Relaxed structures: Sc3InN4

The amount of C in Sc3InN4 was varied, by putting it in place of one N atom (site 1 of 5) in cells of 32 and 16 atoms. In each cell the atoms and the lattice relaxed.

Sc3InN4 (C2/m), relaxed in PBEsol (VASP):
{"group": "C2/m", "cell": {"a": 11.094, "b": 6.378, "c": 5.546, "beta": 109.52}, "sites": [["In", "4i", 0.1258, 0, 0.7464], ["N", "2a", 0, 0, 0], ["N", "2b", 0, 0.5, 0], ["N", "4e", 0.25, 0.25, 0], ["N", "4h", 0, 0.2607, 0.5], ["N", "4i", 0.2468, 0.5, 0.5112], ["Sc", "4i", 0.1249, 0.5, 0.7499], ["Sc", "8j", 0.1249, 0.2496, 0.2485]]}

C substituting for N (site 1 of 5) in Sc3InN4 (C2/m), 6.25% C, spin-polarized, relaxed in PBEsol (VASP):
32
Lattice="0 -6.3732 0 -5.5612 3.1866 0.0093 -1.8363 3.1866 -10.5032" pbc="T T T"
Sc -3.693 -0.006 -9.208
Sc -6.472 1.599 -9.19
In -3.698 3.167 -9.168
Sc -6.452 4.784 -9.203
N -2.768 -1.497 -7.875
N -5.478 0.022 -7.928
C -2.768 1.555 -7.875
N -5.618 3.209 -7.813
In -1.837 -3.206 -6.582
Sc -4.624 -1.588 -6.551
Sc -1.842 -0.006 -6.542
Sc -4.644 1.597 -6.538
N -3.715 -3.176 -5.221
N -6.469 -1.601 -5.216
N -0.934 -1.607 -5.247
N -3.705 -0.002 -5.235
Sc -2.784 -1.603 -3.94
Sc -5.559 -0.008 -3.926
Sc -2.775 1.594 -3.94
In -5.572 3.184 -3.903
N -1.793 -3.19 -2.683
N -4.63 -1.521 -2.619
N -1.906 -0.004 -2.564
N -4.63 1.522 -2.619
Sc -0.915 -4.79 -1.307
In -3.688 -3.19 -1.335
Sc -0.923 -1.592 -1.307
Sc -3.701 -0.008 -1.312
N -5.545 -3.176 -0.017
N -2.791 -1.601 -0.021
N -5.555 -0.002 -0.003
N -2.765 1.58 0

C substituting for N (site 1 of 5) in Sc3InN4 (C2/m), 12.5% C, relaxed in PBEsol (VASP):
16
Lattice="1.882 0 -5.2643 0 -6.3713 0 -5.5949 3.1856 0.018" pbc="T T T"
N -0.889 1.562 -5.237
Sc 0.006 -3.198 -3.953
Sc -2.795 -1.593 -3.942
In 0.002 -0.017 -3.911
Sc -2.764 1.597 -3.947
N -1.782 -3.17 -2.686
N 0.941 -4.679 -2.632
C 0.941 -1.623 -2.632
N -1.931 0.016 -2.56
Sc -0.918 -4.779 -1.304
In -3.715 -3.203 -1.335
Sc -0.949 -1.589 -1.299
Sc -3.719 -0.013 -1.293
N 0 -6.356 0
N 0 -3.188 0
N -2.824 -1.624 -0.009
